Relaxed structures: HfSi2

The outermost plane of Hf on both faces of a (001) film of HfSi2 was replaced by Ti, Zr or Ta. The film has 15 atoms in its cell. They relaxed, at the in-plane lattice that an earlier step gave it.

A (001) film of HfSi2, about 9 Å thick, relaxed in PBEsol (VASP):
15
Lattice="7.4243 0.001 0 -0.902 3.5458 0 0 0 20.2698" pbc="T T F"
Si 0.117 1.918 6.371
Si 3.549 0.904 6.575
Hf 5.115 3.19 6.578
Hf 1.441 0.367 8.257
Si 6.248 1.59 8.329
Si 3.059 2.667 8.273
Si 3.491 0.889 10.135
Si 0.362 1.981 10.135
Hf 5.09 3.183 10.135
Si 6.248 1.59 11.941
Hf 1.441 0.367 12.013
Si 3.059 2.667 11.996
Si 3.549 0.904 13.694
Hf 5.115 3.19 13.692
Si 0.117 1.918 13.899

A (001) film of HfSi2, about 9 Å thick, with Ti for the outermost Hf, relaxed in PBEsol (VASP):
15
Lattice="7.4243 0.001 0 -0.902 3.5458 0 0 0 20.5506" pbc="T T F"
Si 0.025 1.895 6.511
Si 3.657 0.931 6.758
Ti 5.124 3.192 6.841
Hf 1.443 0.368 8.378
Si 3.077 2.671 8.413
Si 6.209 1.58 8.463
Si 3.492 0.889 10.275
Si 0.347 1.977 10.275
Hf 5.092 3.184 10.275
Si 6.209 1.58 12.088
Si 3.077 2.671 12.138
Hf 1.443 0.368 12.172
Ti 5.124 3.192 13.71
Si 3.657 0.931 13.793
Si 0.025 1.895 14.039

A (001) film of HfSi2, about 9 Å thick, with Zr for the outermost Hf, relaxed in PBEsol (VASP):
15
Lattice="7.4243 0.001 0 -0.902 3.5458 0 0 0 20.5506" pbc="T T F"
Si 0.155 1.928 6.523
Si 3.527 0.898 6.723
Zr 5.116 3.19 6.678
Hf 1.439 0.367 8.415
Si 3.056 2.666 8.414
Si 6.244 1.589 8.455
Si 3.494 0.89 10.275
Si 0.344 1.976 10.275
Hf 5.091 3.184 10.275
Hf 1.439 0.367 12.135
Si 6.244 1.589 12.096
Si 3.056 2.666 12.137
Si 3.527 0.898 13.828
Zr 5.116 3.19 13.872
Si 0.155 1.928 14.027

A (001) film of HfSi2, about 9 Å thick, with Ta for the outermost Hf, relaxed in PBEsol (VASP):
15
Lattice="7.4243 0.001 0 -0.902 3.5458 0 0 0 20.5506" pbc="T T F"
Si 0.023 1.895 6.479
Si 3.647 0.929 6.714
Ta 5.107 3.188 6.899
Hf 1.454 0.371 8.36
Si 3.043 2.663 8.424
Si 6.25 1.591 8.498
Si 3.48 0.886 10.275
Si 0.399 1.99 10.275
Hf 5.075 3.179 10.275
Si 6.25 1.591 12.053
Si 3.043 2.663 12.126
Hf 1.454 0.371 12.191
Ta 5.107 3.188 13.651
Si 3.647 0.929 13.836
Si 0.023 1.895 14.072
